Relaxed structures: Ba3CoTa2O9

In Ba3CoTa2O9, one Ta atom in 4 was replaced by Zr, Sn or W. All runs used one cell of 30 atoms, in which the atoms and the lattice relaxed.

Ba3CoTa2O9 (P-3m1), spin-polarized, relaxed in r2SCAN+rVV10 (our DFT code):
{"group": "P-3m1", "cell": {"a": 5.75, "c": 7.088}, "sites": [["Ba", "1a", 0, 0, 0], ["Ba", "2d", "1/3", "2/3", 0.3391], ["Co", "1b", 0, 0, 0.5], ["O", "3e", 0, 0.5, 0], ["O", "6i", 0.1715, 0.343, 0.6752], ["Ta", "2d", "1/3", "2/3", 0.8241]]}

Ba3CoTa2O9 (P-3m1), spin-polarized, relaxed in HSEsol (our DFT code):
{"group": "P-3m1", "cell": {"a": 5.716, "c": 7.049}, "sites": [["Ba", "1a", 0, 0, 0], ["Ba", "2d", "1/3", "2/3", 0.3395], ["Co", "1b", 0, 0, 0.5], ["O", "3e", 0, 0.5, 0], ["O", "6i", 0.1717, 0.3434, 0.6758], ["Ta", "2d", "1/3", "2/3", 0.8243]]}

Ba3CoTa2O9 (P-3m1), spin-polarized, relaxed in HSE06 (our DFT code):
{"group": "P-3m1", "cell": {"a": 5.771, "c": 7.113}, "sites": [["Ba", "1a", 0, 0, 0], ["Ba", "2d", "1/3", "2/3", 0.6611], ["Co", "1b", 0, 0, 0.5], ["O", "3e", 0, 0.5, 0], ["O", "6i", 0.1726, 0.3452, 0.3232], ["Ta", "2d", "1/3", "2/3", 0.1754]]}

Zr substituting for Ta in Ba3CoTa2O9 (P-3m1), 1 in 4, spin-polarized, relaxed in r2SCAN (our DFT code):
30
Lattice="5.7796 0 0 -2.8898 5.0053 0 0 0 14.2291" pbc="T T T"
Ba 0 0 0.005
Ta 2.89 1.668 1.245
O 1.484 0.857 2.286
O 4.296 0.857 2.286
O 2.89 3.292 2.286
Ba 0 3.337 2.42
Co 0 0 3.62
O 0 1.65 4.707
Ba 2.89 1.668 4.71
O -1.461 4.18 4.707
O 1.461 4.18 4.707
Zr 0 3.337 5.874
Ba 0 0 7.123
O 2.89 0.045 7.164
O 1.484 2.48 7.164
O 4.296 2.48 7.164
Ta 2.89 1.668 8.377
O 1.479 0.854 9.478
O 4.301 0.854 9.478
Ba 0 3.337 9.524
O 2.89 3.297 9.478
Co 0 0 10.662
Ba 2.89 1.668 11.821
O 0 1.716 11.918
O -1.404 4.147 11.918
O 1.404 4.147 11.918
Ta 0 3.337 12.979
O 2.89 0 14.216
O -1.445 2.503 14.216
O 1.445 2.503 14.216

Zr substituting for Ta in Ba3CoTa2O9 (P-3m1), 1 in 4, spin-polarized, relaxed in PBEsol (our DFT code):
30
Lattice="5.7384 0 0 -2.8692 4.9696 0 0 0 14.117" pbc="T T T"
Ba 0 0 0.001
Ta 2.869 1.657 1.235
O 1.463 0.845 2.275
O 4.276 0.845 2.275
O 2.869 3.28 2.275
Ba 0 3.313 2.407
Co 0 0 3.57
O 0 1.632 4.671
Ba 2.869 1.657 4.675
O -1.455 4.153 4.671
O 1.455 4.153 4.671
Zr 0 3.313 5.821
Ba 0 0 7.059
O 2.869 0.041 7.114
O 1.47 2.464 7.114
O 4.268 2.464 7.114
Ta 2.869 1.657 8.317
O 1.457 0.841 9.419
O 4.282 0.841 9.419
Ba 0 3.313 9.443
O 2.869 3.288 9.419
Co 0 0 10.581
Ba 2.869 1.657 11.724
O 0 1.689 11.811
O -1.406 4.125 11.811
O 1.406 4.125 11.811
Ta 0 3.313 12.87
O 2.869 0 14.1
O -1.435 2.485 14.1
O 1.435 2.485 14.1

Zr substituting for Ta in Ba3CoTa2O9 (P-3m1), 1 in 4, spin-polarized, relaxed in r2SCAN+rVV10 (our DFT code):
30
Lattice="5.7593 0 0 -2.8797 4.9877 0 0 0 14.181" pbc="T T T"
Ba 0 0 0.003
Ta 2.88 1.663 1.242
O 1.474 0.851 2.282
O 4.285 0.851 2.282
O 2.88 3.286 2.282
Ba 0 3.325 2.413
Co 0 0 3.597
O 0 1.642 4.688
Ba 2.88 1.663 4.696
O -1.457 4.167 4.688
O 1.457 4.167 4.688
Zr 0 3.325 5.852
Ba 0 0 7.097
O 2.88 0.044 7.14
O 1.478 2.472 7.14
O 4.281 2.472 7.14
Ta 2.88 1.663 8.351
O 1.471 0.849 9.449
O 4.288 0.849 9.449
O 2.88 3.289 9.449
Ba 0 3.325 9.49
Co 0 0 10.627
Ba 2.88 1.663 11.779
O 0 1.706 11.877
O -1.402 4.135 11.877
O 1.402 4.135 11.877
Ta 0 3.325 12.934
O 2.88 0 14.17
O -1.44 2.494 14.17
O 1.44 2.494 14.17

Sn substituting for Ta in Ba3CoTa2O9 (P-3m1), 1 in 4, spin-polarized, relaxed in r2SCAN (our DFT code):
30
Lattice="5.765 0 0 -2.8825 4.9926 0 0 0 14.19" pbc="T T T"
Ba 0 0 0.01
Ta 2.882 1.664 1.251
O 1.476 0.852 2.289
O 4.289 0.852 2.289
O 2.882 3.289 2.289
Ba 0 3.328 2.459
Co 0 0 3.61
O 0 1.65 4.714
Ba 2.882 1.664 4.714
O -1.453 4.167 4.714
O 1.453 4.167 4.714
Sn 0 3.328 5.889
Ba 0 0 7.052
O 2.882 0.025 7.125
O 1.463 2.484 7.125
O 4.302 2.484 7.125
Ta 2.882 1.664 8.343
O 1.482 0.855 9.433
O 4.283 0.855 9.433
O 2.882 3.282 9.433
Ba 0 3.328 9.49
Co 0 0 10.633
Ba 2.882 1.664 11.787
O 0 1.71 11.879
O -1.401 4.137 11.879
O 1.401 4.137 11.879
Ta 0 3.328 12.948
O 2.882 0.002 14.178
O 1.443 2.495 14.178
O 4.322 2.495 14.178

Sn substituting for Ta in Ba3CoTa2O9 (P-3m1), 1 in 4, spin-polarized, relaxed in PBEsol (our DFT code):
30
Lattice="5.7273 0 0 -2.8636 4.96 0 0 0 14.093" pbc="T T T"
Ba 0 0 0.002
Ta 2.864 1.653 1.239
O 1.455 0.84 2.277
O 4.272 0.84 2.277
O 2.864 3.279 2.277
Ba 0 3.307 2.452
Co 0 0 3.547
O 0 1.629 4.676
Ba 2.864 1.653 4.681
O -1.453 4.145 4.676
O 1.453 4.145 4.676
Sn 0 3.307 5.845
Ba 0 0 6.989
O 2.864 0.026 7.09
O 1.455 2.467 7.09
O 4.273 2.467 7.09
Ta 2.864 1.653 8.298
O 1.461 0.843 9.39
O 4.267 0.843 9.39
Ba 0 3.307 9.425
O 2.864 3.273 9.39
Co 0 0 10.565
Ba 2.864 1.653 11.703
O 0 1.685 11.787
O -1.404 4.117 11.787
O 1.404 4.117 11.787
Ta 0 3.307 12.853
O 2.864 0.003 14.077
O 1.434 2.479 14.077
O 4.293 2.479 14.077

Sn substituting for Ta in Ba3CoTa2O9 (P-3m1), 1 in 4, spin-polarized, relaxed in r2SCAN+rVV10 (our DFT code):
30
Lattice="5.7446 0 0 -2.8723 4.9749 0 0 0 14.141" pbc="T T T"
Ba 0 0 0.008
Ta 2.872 1.658 1.247
O 1.466 0.846 2.285
O 4.279 0.846 2.285
O 2.872 3.282 2.285
Ba 0 3.317 2.45
Co 0 0 3.588
O 0 1.642 4.696
Ba 2.872 1.658 4.698
O -1.45 4.154 4.696
O 1.45 4.154 4.696
Sn 0 3.317 5.866
Ba 0 0 7.026
O 2.872 0.024 7.101
O 1.457 2.475 7.101
O 4.288 2.475 7.101
Ta 2.872 1.658 8.314
O 1.473 0.851 9.404
O 4.271 0.851 9.404
O 2.872 3.274 9.404
Ba 0 3.317 9.456
Co 0 0 10.595
Ba 2.872 1.658 11.744
O 0 1.7 11.837
O -1.4 4.125 11.837
O 1.4 4.125 11.837
Ta 0 3.317 12.902
O 2.872 0.002 14.131
O 1.438 2.486 14.131
O 4.307 2.486 14.131

Sn substituting for Ta in Ba3CoTa2O9 (P-3m1), 1 in 4, spin-polarized, relaxed in HSE06 (VASP):
30
Lattice="5.759 0 0 -2.8795 4.9874 0 0 0 14.1864" pbc="T T T"
Ba 0 0 0.018
O 2.879 0.008 0.023
O 1.446 2.49 0.023
O 4.313 2.49 0.023
Ta 2.879 1.662 1.258
O 1.468 0.848 2.309
O 4.291 0.848 2.309
O 2.879 3.292 2.309
Ba 0 3.325 2.437
Co 0 0 3.637
O 0 1.639 4.686
Ba 2.879 1.662 4.715
O -1.46 4.168 4.686
O 1.46 4.168 4.686
Sn 0 3.325 5.878
Ba 0 0 7.08
O 2.879 0.023 7.083
O 1.46 2.482 7.083
O 4.299 2.482 7.083
Ta 2.879 1.662 8.328
O 1.49 0.86 9.393
O 4.269 0.86 9.393
O 2.879 3.267 9.393
Ba 0 3.325 9.491
Co 0 0 10.639
Ba 2.879 1.662 11.778
O 0 1.72 11.909
O -1.39 4.128 11.909
O 1.39 4.128 11.909
Ta 0 3.325 12.956

W substituting for Ta in Ba3CoTa2O9 (P-3m1), 1 in 4, spin-polarized, relaxed in r2SCAN (our DFT code):
30
Lattice="5.7667 0 0 -2.8834 4.9941 0 0 0 14.2109" pbc="T T T"
O 2.883 0.001 0.014
O 1.443 2.497 0.014
O 4.324 2.497 0.014
Ta 2.883 1.665 1.256
O 1.491 0.861 2.328
O 4.276 0.861 2.328
O 2.883 3.273 2.328
Ba 0 3.329 2.374
Co 0 0 3.561
Ba 2.883 1.665 4.661
O 0 1.753 4.842
O -1.366 4.118 4.842
O 1.366 4.118 4.842
W 0 3.329 5.859
Ba 0 0 7.142
O -1.413 2.513 7.061
O 1.413 2.513 7.061
O 0 4.961 7.061
Ta 2.883 1.665 8.354
O 1.489 0.859 9.366
O 4.278 0.859 9.366
O 2.883 3.275 9.366
Ba 0 3.329 9.549
Co 0 0 10.66
Ba 2.883 1.665 11.817
O 0 1.72 11.909
O -1.394 4.134 11.909
O 1.394 4.134 11.909
Ta 0 3.329 12.96
Ba 0 0 14.204

W substituting for Ta in Ba3CoTa2O9 (P-3m1), 1 in 4, spin-polarized, relaxed in PBEsol (our DFT code):
30
Lattice="5.7164 0 0 -2.8582 4.9505 0 0 0 14.0892" pbc="T T T"
Ba 0 0 0.008
O -1.428 2.476 0.008
O 1.428 2.476 0.008
O 0 4.95 0.008
Ta 2.858 1.65 1.254
O 1.463 0.845 2.319
O 4.253 0.845 2.319
O 2.858 3.261 2.319
Ba 0 3.3 2.359
Co 0 0 3.563
Ba 2.858 1.65 4.621
O 0 1.716 4.782
O -1.372 4.092 4.782
O 1.372 4.092 4.782
W 0 3.3 5.797
O -1.405 2.489 7.006
O 1.405 2.489 7.006
O 0 4.923 7.006
Ba 0 0 7.071
Ta 2.858 1.65 8.282
O 1.46 0.843 9.305
O 4.256 0.843 9.305
O 2.858 3.264 9.305
Ba 0 3.3 9.464
Co 0 0 10.567
Ba 2.858 1.65 11.709
O 0 1.687 11.786
O -1.397 4.107 11.786
O 1.397 4.107 11.786
Ta 0 3.3 12.843

W substituting for Ta in Ba3CoTa2O9 (P-3m1), 1 in 4, spin-polarized, relaxed in r2SCAN+rVV10 (our DFT code):
30
Lattice="5.7439 0 0 -2.8719 4.9743 0 0 0 14.1521" pbc="T T T"
O 2.872 0.001 0.013
O 1.437 2.487 0.013
O 4.307 2.487 0.013
Ta 2.872 1.658 1.253
O 1.48 0.855 2.322
O 4.264 0.855 2.322
O 2.872 3.265 2.322
Ba 0 3.316 2.368
Co 0 0 3.555
Ba 2.872 1.658 4.643
O 0 1.739 4.815
O -1.366 4.105 4.815
O 1.366 4.105 4.815
W 0 3.316 5.833
O -1.409 2.503 7.033
O 1.409 2.503 7.033
O 0 4.944 7.033
Ba 0 0 7.112
Ta 2.872 1.658 8.32
O 1.478 0.853 9.333
O 4.266 0.853 9.333
O 2.872 3.268 9.333
Ba 0 3.316 9.509
Co 0 0 10.613
Ba 2.872 1.658 11.765
O 0 1.708 11.854
O -1.393 4.12 11.854
O 1.393 4.12 11.854
Ta 0 3.316 12.904
Ba 0 0 14.146
